Sc2Ru3Ga (Cmmm)

This crystal was built from Sc2Ru3Sn (Cmmm) by replacing Sn by Ga.

Method
Structure relaxed by r2SCAN in our DFT code. Relaxed separately: the hybrid HSE06 (our DFT code).

Computing times, on virtual CPUs of a shared AMD EPYC server
Method | k-points | One run
r2SCAN (our DFT code) | 8×8×11 | 75 s on 1 CPU
r2SCAN+SOC (our DFT code) | 8×8×11 | 92 s on 2 CPUs
OFR2 (VASP) | 8×8×11 | not given
HSE06 (our DFT code) | 7×7×9 | 55 s on 6 CPUs
HSE12s (our DFT code) | 7×7×9 | 53 s on 6 CPUs
One run is the wall time to compute the 6-atom cell from scratch, at fixed geometry with those k-points, plus any analysis of its bands, orbitals and charges, which differs between methods.

The plasma energy is the unscreened one, from the bands' slopes on the Fermi surface, which was sampled on a fine grid of its own, and not on the k-mesh. It is not the plasmon's energy, which is shifted by transitions between bands. Among metals that have been measured, Drude fits to optical data mostly come within 10% of such values for simple and noble metals. They are up to about 40% lower for transition metals and their compounds, and lower still for strongly correlated ones. The mean over directions is a root mean square. The resistivity is only the part that phonons cause in a perfect, ordered crystal, by the Boltzmann equation with harmonic phonons and no thermal expansion. In tests, half of 74 compounds measured 1.1 to 2 times r2SCAN's value, or 1.2 to 2.1 times PBEsol's, in part from their defects. A quarter measured more, carbides often several times as much, and a few about a third less than was computed. The mean over directions is the inverse of the mean conductivity, and is near a polycrystal's value. HSE06 tends to make a metal's bands too wide and its moments too large, so a GGA is often nearer to measurement.

Structure
The crystal is orthorhombic (Cmmm). Its primitive cell in extended XYZ format, in Å:
6
Lattice="2.163 -6.591 0 2.163 6.591 0 0 0 3.2131" pbc="T T T"
Sc 2.163 -2.139 0
Sc 2.163 2.139 0
Ru 2.163 0 1.607
Ru 2.163 -4.473 1.607
Ru 2.163 4.473 1.607
Ga 0 0 0

Stability
At 0 K, r2SCAN finds no imaginary vibration in a supercell of 216 atoms.

Properties
Method | Formation energy (eV/atom) | Volume per atom (Å³) | Resistivity from phonons at 300 K (mean over directions), in μΩ cm | Drude plasma energy (mean over directions), in eV
r2SCAN | −0.532 | 15.27 | 18.0 | 5.17
HSE06 | −0.646 | 15.18 | n/a | n/a

It has no band gap in r2SCAN, and the states at the Fermi level are mainly Ru d. It has none in HSE06 or HSE12s either.